Relaxed structures: FePt2Ni

In FePt2Ni, every Ni atom was replaced by Co or Pd. Each began in the structure of FePt2Ni, and the atoms and the lattice relaxed within its symmetry.

FePt2Co (P4/mmm), spin-polarized, relaxed in r2SCAN (our DFT code):
{"group": "P4/mmm", "cell": {"a": 3.83, "c": 3.722}, "sites": [["Co", "1c", 0.5, 0.5, 0], ["Fe", "1a", 0, 0, 0], ["Pt", "2e", 0, 0.5, 0.5]]}

FePt2Pd (P4/mmm), spin-polarized, not the ground state, relaxed in PBEsol (VASP):
{"group": "P4/mmm", "cell": {"a": 3.85, "c": 3.834}, "sites": [["Fe", "1a", 0, 0, 0], ["Pd", "1c", 0.5, 0.5, 0], ["Pt", "2e", 0, 0.5, 0.5]]}

FePt2Pd (P4/mmm), held on the lattice of FePt2Ni, spin-polarized, relaxed in PBEsol (VASP):
{"group": "P4/mmm", "cell": {"a": 3.81, "c": 3.63}, "sites": [["Fe", "1a", 0, 0, 0], ["Pd", "1c", 0.5, 0.5, 0], ["Pt", "2e", 0, 0.5, 0.5]]}

FePt2Pd (P4/mmm), held on the lattice of FePt2Ni, spin-polarized, relaxed in r2SCAN (our DFT code):
{"group": "P4/mmm", "cell": {"a": 3.856, "c": 3.638}, "sites": [["Fe", "1a", 0, 0, 0], ["Pd", "1c", 0.5, 0.5, 0], ["Pt", "2e", 0, 0.5, 0.5]]}
